Crystal record: BaCu2InSe3S (Cm)

This crystal was modelled from BaCu2GaS4 (I-42m) by replacing Ga by In, then replacing 75% of the S by Se in an ordered pattern.

Method
r2SCAN: meta-GGA DFT (VASP), gave the structure
PBEsol: plane-wave DFT (VASP), relaxed for itself
MACE-MPA-0: machine-learned potential, relaxed for itself

Computing times, on virtual CPUs of a shared AMD EPYC server
Method | k-points | One run
r2SCAN (VASP) | 8×8×8 | 8.2 min on 16 CPUs
PBEsol (VASP) | 8×8×8 | 2.8 min on 12 CPUs
MACE-MPA-0 | n/a | under 1 s on 1 CPU
One run is the wall time to compute the 8-atom cell from scratch, at fixed geometry with those k-points, plus any analysis of its bands, orbitals and charges, which differs between methods.

The formation energy's elemental references include the S8 molecule. The density of states is a broadened average over interpolated bands, and can be 20% or more from the value at the Fermi level itself.

Structure
The crystal is monoclinic (Cm). Its primitive cell in POSCAR format:
BaCu2InSe3S
1.0
-3.3906 3.4143 4.271
3.4143 -3.3906 4.271
3.3782 3.3782 -4.2532
Se S Cu In Ba
3 1 2 1 1
Direct
0.5213 0.5213 0.421
0.476 0.8963 0.9998
0.8963 0.476 0.9998
0.1047 0.1047 0.5818
0.7659 0.2455 0.5021
0.2455 0.7659 0.5021
0.4879 0.4879 0.9867
0.0024 0.0024 0.0066

Stability
At 0 K, MACE-MPA-0 finds it unstable against strain. Its r2SCAN energy of mixing from BaCu2InS4 and BaCu2InSe4 in the I-42m structure is +4 meV/atom.

Properties
Formation energy (eV/atom): r2SCAN gives −0.879, PBEsol gives −0.715, MACE-MPA-0 gives −0.729
Volume per atom (Å³): r2SCAN gives 24.63, PBEsol gives 23.72, MACE-MPA-0 gives 25.60
Density of states within 0.4 eV of E_F (states/eV per atom): r2SCAN gives 0.33, PBEsol gives 0.31

It has no band gap in r2SCAN, and the states at the Fermi level are mainly Cu d and Se p.